Hexagonal BaMg3Te4 from first principles

This crystal was modelled from BaCa3Se4 (P63/mmc) by replacing Ca by Mg, then replacing Se by Te.

We optimised the atoms and lattice with plane-wave r2SCAN in our DFT code, keeping the symmetry. We then ran the hybrid HSE06 (VASP) on the result. For comparison we relaxed it with PBEsol (our DFT code) and the machine-learned potential SevenNet-0.

Computing times, on virtual CPUs of a shared Intel Xeon server
Method | k-points | One run
r2SCAN (our DFT code) | 7×7×1 | 2 min on 1 CPU
PBEsol (our DFT code) | 7×7×1 | 76 s on 1 CPU
GLLB-SC (GPAW) | 7×7×1 | not given
HSE06 (VASP) | 4×4×1 | not given
DD-RSH-CAM (VASP) | 4×4×1 | not given
SevenNet-0 | n/a | under 1 s on 1 CPU
One run is the wall time to compute the 16-atom cell from scratch, at fixed geometry with those k-points, plus any analysis of its bands, orbitals and charges, which differs between methods. One run of DD-RSH-CAM (VASP) leaves out the run for its permittivity.

Spin-orbit coupling is left out of the properties listed below, though the crystal holds Te.

data_BaMg3Te4
_symmetry_space_group_name_H-M 'P63/mmc'
_symmetry_Int_Tables_number 194
_cell_length_a 4.361
_cell_length_b 4.361
_cell_length_c 29.197
_cell_angle_alpha 90
_cell_angle_beta 90
_cell_angle_gamma 120
loop_
_atom_site_label
_atom_site_fract_x
_atom_site_fract_y
_atom_site_fract_z
Mg1 0 0 0
Mg2 0.6667 0.3333 0.1157
Te1 0 0 0.1707
Te2 0.3333 0.6667 0.0576
Ba1 0.3333 0.6667 0.25

Ba has 6 Te at 3.42 Å; Mg has 6 Te at 2.99 to 3.04 Å.

Property | r2SCAN | HSE06 | PBEsol | SevenNet-0
Band gap (eV) | 1.27 | 1.39 | 0.76 | n/a
Formation energy (eV/atom) | −1.204 | n/a | −1.020 | −1.047
Volume per atom (Å³) | 30.06 | n/a | 29.12 | 30.45
Mean static permittivity | 22.8 | n/a | 21.3 | n/a
Bulk modulus (GPa) | n/a | n/a | 44 | 42
Harmonic-mean electron mass (m_e) | 0.357 | n/a | 0.312 | n/a

In r2SCAN the gap is indirect; the valence edge is mainly Te p. GLLB-SC in the program GPAW disagrees on the band gap, giving 2.21 eV.

At 0 K, r2SCAN finds no imaginary vibration at the zone centre.